NaPdVF6 (P31c)

The starting structure is that of LiPdAlF6 (P-31c), with Al replaced by V, and Li replaced by Na.

Method
VASP relaxed the atoms and the lattice in PBE+U, with PBE PAW potentials (F, Na_pv, V_pv, Pd), a 520 eV cutoff, Gaussian smearing of 0.05 eV, U = 3.25 eV on V d and 5×5×3 k-points along the computed cell's own vectors. r2SCAN was run once at that geometry, with no U, from the same starting spins. The spins are collinear and spin–orbit coupling is left out, so no moment has an orbital part. An atom's moment is the part within a sphere round it, so the atoms' moments needn't add up to the cell's. In a test, such moments on V to Ni lay typically 0.2 to 0.4 μB from measured ordered moments. In a test, a search of spin orders like the one below ended with antiparallel spins for three in four known antiferromagnets, and with parallel ones for seven in eight ferromagnets.

Computing times, on virtual CPUs of a shared Intel Xeon server
Method | k-points | Work | Runs | Total CPU time
PBE+U (VASP) | 5×5×3 | 1 cell of 18 atoms, relaxed | 20 | 18 h
r2SCAN (VASP) | 5×5×3 | 1 cell of 18 atoms, fixed geometry | 1 | 4.5 h
A total includes any relaxation, mostly from another method's geometry, and further runs for band edges, spin states, other properties or references, whose cells and meshes can differ.

The relaxed crystal lies within 0.1 Å of the higher symmetry P-31c. In a test of crystals so near a higher symmetry, about one in twenty had stopped over 1 meV per atom short of its minimum. The PBE+U formation energy is against the pure elements, each relaxed by the same method but with no U on V. It includes the fitted corrections of Wang et al. (2021) that the Materials Project uses: −0.462 eV for each F and −1.700 eV for each V. In a test on known compounds, such values lay typically 0.05 eV per atom from measured enthalpies, and over 0.18 in one case of ten. It doesn't show whether the crystal is stable against other compounds.

Structure
The crystal is trigonal (P31c). Its 18-atom cell in extended XYZ format, in Å:
18
Lattice="5.5225 0 0 -2.7612 4.7826 0 0 0 9.0858" pbc="T T T"
F 1.121 1.549 1.154
F 0.85 4.582 5.697
F -1.64 3.211 5.697
F 0.792 1.739 5.697
F 1.999 3.04 3.357
F 3.612 0.179 1.154
F 3.553 3.021 1.154
F 4.405 1.516 3.357
F -0.879 4.567 7.899
F 1.882 0.194 3.357
F 1.644 3.245 7.899
F -0.763 1.721 7.899
Na 0.001 3.177 2.292
Na 2.762 1.583 6.835
V 2.762 1.583 2.252
V 0.001 3.177 6.795
Pd 2.762 4.772 0.016
Pd 2.762 4.772 4.559

Spin moments in μB, in the same order of atoms:
PBE+U: −0.06 0.06 0.06 0.06 0.06 −0.06 −0.06 0.06 −0.06 0.06 −0.06 −0.06 0.00 0.00 1.85 −1.85 −1.47 1.47
r2SCAN: −0.02 0.02 0.02 0.02 −0.02 −0.02 −0.02 −0.02 0.02 −0.02 0.02 0.02 0.00 0.00 1.66 −1.66 0.01 −0.01

Results
Property | Method and value
Net spin moment of the 18-atom cell | PBE+U gives 0.00 μB, r2SCAN gives 0.00 μB
Formation energy | PBE+U gives −2.568 eV/atom
Volume | PBE+U gives 13.33 Å³ per atom

In PBE+U the state given has antiparallel spins that cancel, and a gap at the computed k-points. Its spins started with sizes of 3 μB on V. The crystal was first relaxed from a start with parallel spins, and one other pattern of signs was then tried at that geometry. That lay 25 meV per atom of V below the first state, so it was relaxed in its turn and was taken further. The first had parallel spins, with a net moment of 3.83 μB for this cell. An order that wasn't tried may lie lower. While the symmetry was kept, the lowest of these states had partly filled d levels and no gap. So it was relaxed again with no symmetry, which lets the d orbitals fill otherwise. That lowered it by 62 meV per atom, and gave the structure and values here. The orders weren't compared again. Any distortions of under 0.02 Å were then averaged out. The crystal started in the space group P-31c and ended in P31c. That change may belong to this one state at 0 K, and need not be seen in a sample. r2SCAN reached another spin state than PBE+U did.